Crystal record: CaTiNP (R3m)

CaTiNP was built from CaHfNP (R3m; itself made from ScN by substitution) by replacing Hf by Ti.

We optimised the atoms and lattice with plane-wave PBE in VASP, keeping the symmetry. For comparison we relaxed it with the machine-learned potential PET-OMAD-S.

Computing times, on virtual CPUs of a shared server
Method | k-points | One run
PBE (VASP) | 11×11×11 | 3.6 min on 1 CPU
PET-OMAD-S | n/a | under 1 s on 1 CPU
One run is the wall time to compute the 4-atom cell from scratch, at fixed geometry with those k-points, plus any analysis of its bands, orbitals and charges, which differs between methods.

The density of states is a broadened average over interpolated bands, and can be 20% or more from the value at the Fermi level itself. The formation energy's elemental references include orthorhombic P. The Fermi velocity is from interpolated bands, which at times puts it 10 to 20% too low.

{"space_group": "R3m (No. 160, hexagonal axes)", "abc_angstrom": [3.337, 3.337, 18.761], "angles": [90, 90, 120], "sites": [["N", "3a", 0, 0, 0.2638], ["P", "3a", 0, 0, 0.7371], ["Ca", "3a", 0, 0, 0.5137], ["Ti", "3a", 0, 0, 0.9853]]}

Property | Method and value
Formation energy (eV/atom) | PBE gives −1.107, PET-OMAD-S gives −1.235
Volume per atom (Å³) | PBE gives 15.07, PET-OMAD-S gives 14.44
Bulk modulus (GPa) | PET-OMAD-S gives 125
Density of states at E_F (states/eV per atom) | PBE gives 0.25
Mean Fermi velocity (10⁵ m/s) | PBE gives 5.0

It has no band gap in PBE, and the states at the Fermi level are mainly Ti d.

At 0 K, PET-OMAD-S finds no imaginary vibration in a supercell of 16 atoms.